Relaxed structures: SrF2

In SrF2, a fraction x of the F atoms was replaced by H. Every composition used one cell of 12 atoms with 8 of these sites, and the atoms and the lattice relaxed.

Sr4H3F5 (P-43m), relaxed in PBEsol (VASP):
{"group": "P-43m", "cell": {"a": 5.771}, "sites": [["F", "1a", 0, 0, 0], ["F", "1b", 0.5, 0.5, 0.5], ["F", "3d", 0, 0, 0.5], ["H", "3c", 0, 0.5, 0.5], ["Sr", "4e", 0.2494, 0.2494, 0.7506]]}

Sr4H5F3 (P-43m), relaxed in PBEsol (VASP):
{"group": "P-43m", "cell": {"a": 5.778}, "sites": [["F", "3c", 0, 0.5, 0.5], ["H", "1a", 0, 0, 0], ["H", "1b", 0.5, 0.5, 0.5], ["H", "3d", 0, 0, 0.5], ["Sr", "4e", 0.2515, 0.2515, 0.2515]]}

Sr4H5F3 (P-43m), relaxed in LDA (Quantum ESPRESSO):
{"group": "P-43m", "cell": {"a": 5.691}, "sites": [["F", "3c", 0, 0.5, 0.5], ["H", "1a", 0, 0, 0], ["H", "1b", 0.5, 0.5, 0.5], ["H", "3d", 0, 0, 0.5], ["Sr", "4e", 0.2519, 0.2519, 0.2519]]}

Sr2H3F (Pn-3m), relaxed in PBEsol (VASP):
{"group": "Pn-3m", "origin": 2, "cell": {"a": 5.778}, "sites": [["F", "2a", 0.25, 0.25, 0.25], ["H", "6d", 0.25, 0.25, 0.75], ["Sr", "4b", 0, 0, 0]]}

SrH2 (Fm-3m), relaxed in LDA (Quantum ESPRESSO):
{"group": "Fm-3m", "cell": {"a": 5.729}, "sites": [["H", "8c", 0.25, 0.25, 0.25], ["Sr", "4a", 0, 0, 0]]}
